Relaxed structures: WAlN2

Superlattices of WAlN2 and MoAlN2 were built with (0001) interfaces. Each has n planes of W and then n of Mo, and n was varied. Indices refer to the conventional cell of the ordered crystal (P3m1). Each stands free: its atoms and lattice relaxed, so the two kinds of layer share one in-plane lattice. The two pure crystals are given unstrained, in the same structure.

MoWAl2N4 (P3m1), 2 + 2 superlattice, relaxed in PBEsol (GPAW):
{"group": "P3m1", "cell": {"a": 2.98, "c": 23.01}, "sites": [["Al", "1c", "2/3", "1/3", 0.0941], ["Al", "1c", "2/3", "1/3", 0.3435], ["Al", "1c", "2/3", "1/3", 0.5926], ["Al", "1c", "2/3", "1/3", 0.8431], ["Mo", "1b", "1/3", "2/3", 0.2116], ["Mo", "1b", "1/3", "2/3", 0.4607], ["N", "1b", "1/3", "2/3", 0.1234], ["N", "1b", "1/3", "2/3", 0.3723], ["N", "1b", "1/3", "2/3", 0.6214], ["N", "1b", "1/3", "2/3", 0.8725], ["N", "1c", "2/3", "1/3", 0.0121], ["N", "1c", "2/3", "1/3", 0.2612], ["N", "1c", "2/3", "1/3", 0.5107], ["N", "1c", "2/3", "1/3", 0.7615], ["W", "1b", "1/3", "2/3", 0.7092], ["W", "1b", "1/3", "2/3", 0.96]]}
